Relaxed structures: HfS2

In HfS2, a fraction x of the Hf atoms was replaced by Sn. Every composition used one cell of 12 atoms with 4 of these sites, and the atoms and the lattice relaxed.

Hf3SnS8 (P-3m1), relaxed in r2SCAN+D3(BJ)-ATM:
{"group": "P-3m1", "cell": {"a": 7.302, "c": 5.93}, "sites": [["Hf", "3e", 0, 0.5, 0], ["S", "2d", "1/3", "2/3", 0.7591], ["S", "6i", 0.1678, 0.3355, 0.244], ["Sn", "1a", 0, 0, 0]]}

HfSn3S8 (P-3m1), relaxed in r2SCAN+D3(BJ)-ATM:
{"group": "P-3m1", "cell": {"a": 7.324, "c": 5.994}, "sites": [["Hf", "1a", 0, 0, 0], ["S", "2d", "1/3", "2/3", 0.2412], ["S", "6i", 0.166, 0.3319, 0.7557], ["Sn", "3e", 0, 0.5, 0]]}

SnS2 (P-3m1), relaxed in r2SCAN+D3(BJ)-ATM:
{"group": "P-3m1", "cell": {"a": 3.662, "c": 6.004}, "sites": [["S", "2d", "1/3", "2/3", 0.7564], ["Sn", "1a", 0, 0, 0]]}
